Crystal record: PbHgSn2Se4 (Pmmm)

PbHgSn2Se4 was modelled from PbCdSn2Se4 (Pmmm; itself made from PbSnTe2 by substitution) by replacing Cd by Hg.

r2SCAN: meta-GGA DFT (our DFT code), gave the structure
PBEsol: plane-wave DFT (our DFT code), relaxed for itself
MACE-MPA-0: machine-learned potential, relaxed for itself
LDA: plane-wave DFT (VASP), relaxed for itself

Computing times, on virtual CPUs of a shared AMD EPYC server
Method | k-points | One run
r2SCAN (our DFT code) | 9×6×4 | 93 s on 1 CPU
r2SCAN (VASP) | 9×6×4 | not given
PBEsol (our DFT code) | 9×6×4 | 63 s on 1 CPU
LDA (VASP) | 9×6×4 | not given
TM (VASP) | 9×6×4 | not given
r2SCAN+rVV10 (our DFT code) | 9×6×4 | 85 s on 1 CPU
HISS (our DFT code) | 5×4×3 | 92 s on 2 CPUs
HSE06 (VASP) | 8×6×4 | not given
MACE-MPA-0 | n/a | under 1 s on 1 CPU
One run is the wall time to compute the 8-atom cell from scratch, at fixed geometry with those k-points, plus any analysis of its bands, orbitals and charges, which differs between methods. HSE06 (VASP) takes its exact exchange from every second k-point along each axis.

The density of states is a broadened average over interpolated bands, and can be 20% or more from the value at the Fermi level itself.

The crystal is orthorhombic (Pmmm). Its primitive cell in POSCAR format:
PbHgSn2Se4
1.0
4.2169 0 0
0 6.0346 0
0 0 8.431
Se Hg Sn Pb
4 1 2 1
Direct
0 0.5 0
0.5 0 0.2363
0 0.5 0.5
0.5 0 0.7637
0 0 0
0.5 0.5 0.245
0.5 0.5 0.755
0 0 0.5

Formation energy (eV/atom): r2SCAN gives −0.396, PBEsol gives −0.376, MACE-MPA-0 gives −0.377, LDA gives −0.381
Volume per atom (Å³): r2SCAN gives 26.82, PBEsol gives 25.89, MACE-MPA-0 gives 27.30, LDA gives 25.30
Bulk modulus (GPa): PBEsol gives 58
Density of states at E_F (states/eV per atom): r2SCAN gives 0.13, PBEsol gives 0.16, LDA gives 0.17
Shear modulus (GPa): PBEsol gives 22
Debye temperature from elasticity (K): PBEsol gives 190
Highest phonon at Γ (cm⁻¹): PBEsol gives 136, MACE-MPA-0 gives 132

It has no band gap in r2SCAN. It has none in HSE06 either.

At 0 K, PBEsol finds it unstable, with imaginary vibration at the zone centre (down to 27i cm⁻¹).